Relaxed structures: CaYPt2

In CaYPt2, a fraction x of the Y atoms was replaced by Sc. Every composition used one cell of 12 atoms with 3 of these sites, and the atoms and the lattice relaxed.

CaYPt2 (C2), relaxed in r2SCAN (our DFT code):
{"group": "C2", "cell": {"a": 3.863, "b": 10.64, "c": 4.355, "beta": 90.02}, "sites": [["Ca", "2a", 0, 0.9999, 0], ["Pt", "2a", 0, 0.7248, 0], ["Pt", "2b", 0, 0.5605, 0.5], ["Y", "2b", 0, 0.2816, 0.5]]}

CaYPt2 (C2), relaxed in PBEsol (our DFT code):
{"group": "C2", "cell": {"a": 3.797, "b": 10.534, "c": 4.351, "beta": 90.01}, "sites": [["Ca", "2a", 0, 0.9996, 0], ["Pt", "2a", 0, 0.7244, 0], ["Pt", "2b", 0, 0.5615, 0.5], ["Y", "2b", 0, 0.2814, 0.5]]}

CaYPt2 (started in C2), relaxed in BEEF-vdW (VASP):
{"group": "Amm2", "cell": {"a": 4.48, "b": 3.834, "c": 10.749}, "sites": [["Ca", "2a", 0, 0, 0.9988], ["Pt", "2a", 0, 0, 0.2716], ["Pt", "2b", 0.5, 0, 0.442], ["Y", "2b", 0.5, 0, 0.7209]]}

CaYPt2 (C2), relaxed in r2SCAN+SOC (our DFT code):
{"group": "C2", "cell": {"a": 3.888, "b": 10.615, "c": 4.339, "beta": 90.01}, "sites": [["Ca", "2a", 0, 0.9992, 0], ["Pt", "2a", 0, 0.7229, 0], ["Pt", "2b", 0, 0.5624, 0.5], ["Y", "2b", 0, 0.2823, 0.5]]}

CaYPt2 (C2), relaxed in HSE06 (our DFT code):
{"group": "C2", "cell": {"a": 3.847, "b": 10.638, "c": 4.406, "beta": 90.01}, "sites": [["Ca", "2a", 0, 0, 0], ["Pt", "2a", 0, 0.7247, 0], ["Pt", "2b", 0, 0.5619, 0.5], ["Y", "2b", 0, 0.2802, 0.5]]}

Ca3Y2ScPt6 (C2), relaxed in PBEsol (our DFT code):
{"group": "C2", "cell": {"a": 9.49, "b": 10.437, "c": 5.732, "beta": 116.81}, "sites": [["Ca", "2a", 0, 0.6669, 0], ["Ca", "4c", 0.1697, 0.168, 0.33], ["Pt", "2a", 0, 0.9391, 0], ["Pt", "2b", 0, 0.611, 0.5], ["Pt", "4c", 0.1585, 0.1018, 0.8184], ["Pt", "4c", 0.1753, 0.4415, 0.3485], ["Sc", "2b", 0, 0.888, 0.5], ["Y", "4c", 0.1656, 0.386, 0.8378]]}

Ca3Y2ScPt6 (C2), relaxed in BEEF-vdW (VASP):
{"group": "C2", "cell": {"a": 9.719, "b": 10.649, "c": 5.853, "beta": 117.37}, "sites": [["Ca", "2a", 0, 0.6656, 0], ["Ca", "4c", 0.1691, 0.1657, 0.3309], ["Pt", "2a", 0, 0.9358, 0], ["Pt", "2b", 0, 0.6154, 0.5], ["Pt", "4c", 0.1602, 0.1051, 0.8216], ["Pt", "4c", 0.175, 0.4376, 0.3469], ["Sc", "2b", 0, 0.8903, 0.5], ["Y", "4c", 0.1656, 0.3879, 0.8375]]}

Ca3Y2ScPt6 (C2), relaxed in r2SCAN+SOC (our DFT code):
{"group": "C2", "cell": {"a": 9.488, "b": 10.509, "c": 5.78, "beta": 115.24}, "sites": [["Ca", "2a", 0, 0.6677, 0], ["Ca", "4c", 0.1696, 0.1681, 0.3312], ["Pt", "2a", 0, 0.9406, 0], ["Pt", "2b", 0, 0.6112, 0.5], ["Pt", "4c", 0.1596, 0.1007, 0.8212], ["Pt", "4c", 0.1737, 0.443, 0.3457], ["Sc", "2b", 0, 0.8867, 0.5], ["Y", "4c", 0.1658, 0.3849, 0.8361]]}

Ca3Y2ScPt6 (C2), relaxed in HSE06 (our DFT code):
{"group": "C2", "cell": {"a": 9.584, "b": 10.543, "c": 5.803, "beta": 116.4}, "sites": [["Ca", "2a", 0, 0.6669, 0], ["Ca", "4c", 0.1696, 0.1674, 0.3311], ["Pt", "2a", 0, 0.9391, 0], ["Pt", "2b", 0, 0.6105, 0.5], ["Pt", "4c", 0.1594, 0.1013, 0.8206], ["Pt", "4c", 0.175, 0.4411, 0.3474], ["Sc", "2b", 0, 0.8894, 0.5], ["Y", "4c", 0.1661, 0.387, 0.8376]]}

Ca3YSc2Pt6 (C2), relaxed in PBEsol (our DFT code):
{"group": "C2", "cell": {"a": 9.466, "b": 10.358, "c": 5.684, "beta": 118.07}, "sites": [["Ca", "2a", 0, 0.0035, 0], ["Ca", "4c", 0.1642, 0.5007, 0.3396], ["Pt", "2a", 0, 0.2752, 0], ["Pt", "2b", 0, 0.9306, 0.5], ["Pt", "4c", 0.1549, 0.7713, 0.3082], ["Pt", "4c", 0.1743, 0.441, 0.8498], ["Sc", "4c", 0.1676, 0.7222, 0.8276], ["Y", "2b", 0, 0.2198, 0.5]]}

CaScPt2 (Amm2), relaxed in r2SCAN (our DFT code):
{"group": "Amm2", "cell": {"a": 4.359, "b": 3.617, "c": 10.376}, "sites": [["Ca", "2a", 0, 0, 0.0018], ["Pt", "2a", 0, 0, 0.2711], ["Pt", "2b", 0.5, 0, 0.4379], ["Sc", "2b", 0.5, 0, 0.7224]]}

CaScPt2 (started in Amm2), relaxed in PBEsol (our DFT code):
{"group": "C2", "cell": {"a": 3.532, "b": 10.301, "c": 4.377, "beta": 90.01}, "sites": [["Ca", "2a", 0, 0.0023, 0], ["Pt", "2a", 0, 0.2713, 0], ["Pt", "2b", 0, 0.4363, 0.5], ["Sc", "2b", 0, 0.7232, 0.5]]}

CaScPt2 (Amm2), relaxed in BEEF-vdW (VASP):
{"group": "Amm2", "cell": {"a": 4.472, "b": 3.604, "c": 10.497}, "sites": [["Ca", "2a", 0, 0, 0.0001], ["Pt", "2a", 0, 0, 0.2683], ["Pt", "2b", 0.5, 0, 0.4397], ["Sc", "2b", 0.5, 0, 0.7251]]}

CaScPt2 (Amm2), relaxed in r2SCAN+SOC (our DFT code):
{"group": "Amm2", "cell": {"a": 4.348, "b": 3.633, "c": 10.357}, "sites": [["Ca", "2a", 0, 0, 0.0026], ["Pt", "2a", 0, 0, 0.2727], ["Pt", "2b", 0.5, 0, 0.436], ["Sc", "2b", 0.5, 0, 0.7219]]}

CaScPt2 (Amm2), relaxed in HSE06 (our DFT code):
{"group": "Amm2", "cell": {"a": 4.406, "b": 3.601, "c": 10.404}, "sites": [["Ca", "2a", 0, 0, 0.0019], ["Pt", "2a", 0, 0, 0.2711], ["Pt", "2b", 0.5, 0, 0.4355], ["Sc", "2b", 0.5, 0, 0.7246]]}
